Relaxed structures: PbO

In PbO, every O atom was replaced by S or Se. Each began in the structure of PbO, and the atoms and the lattice relaxed within its symmetry.

PbS (P4/nmm), unstable to distortion according to a learned potential, relaxed in r2SCAN+rVV10 (our DFT code):
{"group": "P4/nmm", "origin": 2, "cell": {"a": 5.065, "c": 4.033}, "sites": [["Pb", "2c", 0.25, 0.25, 0.6831], ["S", "2a", 0.25, 0.75, 0]]}

PbS (P4/nmm), unstable to distortion according to a learned potential, relaxed in rVV10 (our DFT code):
{"group": "P4/nmm", "origin": 2, "cell": {"a": 5.159, "c": 4.059}, "sites": [["Pb", "2c", 0.25, 0.25, 0.679], ["S", "2a", 0.25, 0.75, 0]]}

PbS (P4/nmm), unstable to distortion according to a learned potential, relaxed in LDA (VASP):
{"group": "P4/nmm", "origin": 2, "cell": {"a": 4.999, "c": 3.873}, "sites": [["Pb", "2c", 0.25, 0.25, 0.663], ["S", "2a", 0.25, 0.75, 0]]}

PbSe (P4/nmm), unstable to distortion according to a learned potential, relaxed in r2SCAN+rVV10 (our DFT code):
{"group": "P4/nmm", "origin": 2, "cell": {"a": 5.274, "c": 4.079}, "sites": [["Pb", "2c", 0.25, 0.25, 0.6664], ["Se", "2a", 0.25, 0.75, 0]]}

PbSe (P4/nmm), unstable to distortion according to a learned potential, relaxed in rVV10 (our DFT code):
{"group": "P4/nmm", "origin": 2, "cell": {"a": 5.375, "c": 4.111}, "sites": [["Pb", "2c", 0.25, 0.25, 0.6587], ["Se", "2a", 0.25, 0.75, 0]]}

PbSe (P4/nmm), unstable to distortion according to a learned potential, relaxed in LDA (VASP):
{"group": "P4/nmm", "origin": 2, "cell": {"a": 5.2, "c": 3.863}, "sites": [["Pb", "2c", 0.25, 0.25, 0.6341], ["Se", "2a", 0.25, 0.75, 0]]}
